Relaxed structures: AuGaTe2

Biaxial strain was applied to AuGaTe2 in the (001) plane. Positive strain is tensile. The atoms and the rest of the lattice relaxed, so that the only stress is the imposed one.

AuGaTe2 (P4/nmm), unstable to distortion according to a learned potential, relaxed in PBE (GPAW):
{"group": "P4/nmm", "origin": 2, "cell": {"a": 4.137, "c": 11.621}, "sites": [["Au", "2c", 0.25, 0.25, 0.8724], ["Ga", "2c", 0.25, 0.25, 0.3747], ["Te", "2c", 0.25, 0.25, 0.1257], ["Te", "2c", 0.25, 0.25, 0.6219]]}

AuGaTe2 (P4/nmm), -1.5% biaxial strain in the (001) plane, relaxed in PBE (GPAW):
{"group": "P4/nmm", "origin": 2, "cell": {"a": 4.075, "c": 11.725}, "sites": [["Au", "2c", 0.25, 0.25, 0.8721], ["Ga", "2c", 0.25, 0.25, 0.3735], ["Te", "2c", 0.25, 0.25, 0.1267], ["Te", "2c", 0.25, 0.25, 0.6199]]}

AuGaTe2 (P4/nmm), +1.5% biaxial strain in the (001) plane, relaxed in PBE (GPAW):
{"group": "P4/nmm", "origin": 2, "cell": {"a": 4.199, "c": 11.54}, "sites": [["Au", "2c", 0.25, 0.25, 0.8725], ["Ga", "2c", 0.25, 0.25, 0.3751], ["Te", "2c", 0.25, 0.25, 0.1245], ["Te", "2c", 0.25, 0.25, 0.6234]]}

AuGaTe2 (P4/nmm), +3% biaxial strain in the (001) plane, relaxed in PBE (GPAW):
{"group": "P4/nmm", "origin": 2, "cell": {"a": 4.261, "c": 11.471}, "sites": [["Au", "2c", 0.25, 0.25, 0.8725], ["Ga", "2c", 0.25, 0.25, 0.3753], ["Te", "2c", 0.25, 0.25, 0.1234], ["Te", "2c", 0.25, 0.25, 0.6245]]}

AuGaTe2 (P4/nmm), +3% biaxial strain in the (001) plane, other dimensions held, relaxed in PBE (GPAW):
{"group": "P4/nmm", "origin": 2, "cell": {"a": 4.261, "c": 11.618}, "sites": [["Au", "2c", 0.25, 0.25, 0.8726], ["Ga", "2c", 0.25, 0.25, 0.3752], ["Te", "2c", 0.25, 0.25, 0.1233], ["Te", "2c", 0.25, 0.25, 0.6248]]}
